Relaxed structures: RhPtGe

Films of RhPtGe with (110) faces were cut to different thicknesses. Each has the bulk's composition, and bare surfaces. The in-plane lattice was held at the bulk's, and all atoms relaxed.

RhPtGe (F-43m), relaxed in r2SCAN+SOC:
{"group": "F-43m", "cell": {"a": 5.751}, "sites": [["Ge", "4c", 0.25, 0.25, 0.25], ["Pt", "4b", 0, 0, 0.5], ["Rh", "4a", 0, 0, 0]]}

The (110) surface of RhPtGe (F-43m), 4.1 Å film, relaxed in r2SCAN:
6
Lattice="5.7527 0 0 0 4.0678 0 0 0 15.0256" pbc="T T F"
Ge 4.32 0 6.405
Rh 2.879 2.034 6.569
Pt 5.745 2.034 6.596
Pt 2.869 0 8.43
Rh 0.002 0 8.457
Ge 1.443 2.034 8.62

The (110) surface of RhPtGe (F-43m), 4.1 Å film, relaxed in PBEsol:
6
Lattice="5.7302 0 0 0 4.0519 0 0 0 15.0256" pbc="T T F"
Ge 4.298 0 6.385
Pt 0 2.026 6.599
Rh 2.865 2.026 6.589
Pt 2.865 0 8.427
Rh 5.73 0 8.436
Ge 1.433 2.026 8.641

The (110) surface of RhPtGe (F-43m), 4.1 Å film, relaxed in r2SCAN+SOC:
6
Lattice="5.7506 0 0 0 4.0663 0 0 0 15.0256" pbc="T T F"
Ge 4.316 0 6.396
Rh 2.878 2.033 6.579
Pt 5.745 2.033 6.597
Rh 0.003 0 8.447
Pt 2.87 0 8.429
Ge 1.44 2.033 8.63

The (110) surface of RhPtGe (F-43m), 6.1 Å film, relaxed in r2SCAN:
9
Lattice="5.7527 0 0 0 4.0678 0 0 0 17.0512" pbc="T T F"
Ge 4.309 0 6.421
Rh 2.862 2.034 6.574
Pt 5.718 2.034 6.596
Rh 0.028 0 8.526
Pt 2.935 0 8.526
Ge 1.461 2.034 8.526
Rh 2.862 2.034 10.477
Pt 5.718 2.034 10.455
Ge 4.309 0 10.63

The (110) surface of RhPtGe (F-43m), 6.1 Å film, relaxed in PBEsol:
9
Lattice="5.7302 0 0 0 4.0519 0 0 0 17.0512" pbc="T T F"
Ge 4.289 0 6.417
Rh 2.853 2.026 6.582
Pt 5.698 2.026 6.602
Rh 0.021 0 8.526
Pt 2.927 0 8.526
Ge 1.455 2.026 8.526
Pt 5.698 2.026 10.449
Rh 2.853 2.026 10.469
Ge 4.289 0 10.634

The (110) surface of RhPtGe (F-43m), 6.1 Å film, relaxed in r2SCAN+SOC:
9
Lattice="5.7506 0 0 0 4.0663 0 0 0 17.0512" pbc="T T F"
Ge 4.306 0 6.421
Rh 2.863 2.033 6.573
Pt 5.717 2.033 6.597
Rh 0.026 0 8.526
Pt 2.933 0 8.526
Ge 1.462 2.033 8.526
Rh 2.863 2.033 10.478
Pt 5.717 2.033 10.454
Ge 4.306 0 10.63

The (110) surface of RhPtGe (F-43m), 8.1 Å film, relaxed in r2SCAN:
12
Lattice="5.7527 0 0 0 4.0678 0 0 0 19.0768" pbc="T T F"
Ge 4.289 0 6.428
Rh 2.846 2.034 6.558
Pt 5.709 2.034 6.598
Rh 0.035 0 8.521
Pt 2.912 0 8.521
Ge 1.468 2.034 8.549
Ge 4.344 0 10.528
Pt 0.035 2.034 10.556
Rh 2.911 2.034 10.555
Pt 2.833 0 12.479
Rh 5.722 0 12.518
Ge 1.413 2.034 12.649

The (110) surface of RhPtGe (F-43m), 8.1 Å film, relaxed in PBEsol:
12
Lattice="5.7302 0 0 0 4.0519 0 0 0 19.0768" pbc="T T F"
Ge 4.272 0 6.425
Rh 2.836 2.026 6.576
Pt 5.691 2.026 6.608
Rh 0.032 0 8.521
Pt 2.9 0 8.521
Ge 1.46 2.026 8.559
Ge 4.325 0 10.518
Pt 0.035 2.026 10.556
Rh 2.897 2.026 10.555
Pt 2.826 0 12.469
Rh 5.701 0 12.501
Ge 1.407 2.026 12.651

The (110) surface of RhPtGe (F-43m), 8.1 Å film, relaxed in r2SCAN+SOC:
12
Lattice="5.7506 0 0 0 4.0663 0 0 0 19.0768" pbc="T T F"
Ge 4.29 0 6.426
Rh 2.846 2.033 6.561
Pt 5.707 2.033 6.598
Rh 0.033 0 8.521
Pt 2.911 0 8.52
Ge 1.466 2.033 8.55
Ge 4.341 0 10.527
Pt 0.035 2.033 10.557
Rh 2.909 2.033 10.556
Pt 2.832 0 12.479
Rh 5.721 0 12.516
Ge 1.414 2.033 12.651

The (110) surface of RhPtGe (F-43m), 10.1 Å film, relaxed in r2SCAN:
15
Lattice="5.7527 0 0 0 4.0678 0 0 0 21.1023" pbc="T T F"
Ge 4.277 0 6.436
Rh 2.833 2.034 6.553
Pt 5.697 2.034 6.588
Rh 0.024 0 8.521
Pt 2.909 0 8.532
Ge 1.46 2.034 8.536
Ge 4.354 0 10.551
Pt 0.034 2.034 10.551
Rh 2.918 2.034 10.551
Rh 0.024 0 12.582
Pt 2.909 0 12.57
Ge 1.46 2.034 12.567
Rh 2.833 2.034 14.55
Pt 5.697 2.034 14.514
Ge 4.277 0 14.666

The (110) surface of RhPtGe (F-43m), 10.1 Å film, relaxed in PBEsol:
15
Lattice="5.7302 0 0 0 4.0519 0 0 0 21.1023" pbc="T T F"
Ge 4.261 0 6.436
Rh 2.825 2.026 6.573
Pt 5.679 2.026 6.604
Rh 0.02 0 8.525
Pt 2.898 0 8.537
Ge 1.453 2.026 8.548
Ge 4.335 0 10.551
Pt 0.03 2.026 10.551
Rh 2.905 2.026 10.551
Rh 0.02 0 12.577
Pt 2.898 0 12.565
Ge 1.453 2.026 12.554
Rh 2.825 2.026 14.53
Pt 5.679 2.026 14.499
Ge 4.261 0 14.666

The (110) surface of RhPtGe (F-43m), 10.1 Å film, relaxed in r2SCAN+SOC:
15
Lattice="5.7506 0 0 0 4.0663 0 0 0 21.1023" pbc="T T F"
Ge 4.28 0 6.433
Rh 2.836 2.033 6.555
Pt 5.697 2.033 6.589
Rh 0.022 0 8.522
Pt 2.907 0 8.529
Ge 1.459 2.033 8.537
Ge 4.347 0 10.551
Pt 0.029 2.033 10.551
Rh 2.913 2.033 10.551
Rh 0.022 0 12.581
Pt 2.907 0 12.573
Ge 1.459 2.033 12.565
Rh 2.836 2.033 14.547
Pt 5.697 2.033 14.513
Ge 4.28 0 14.67
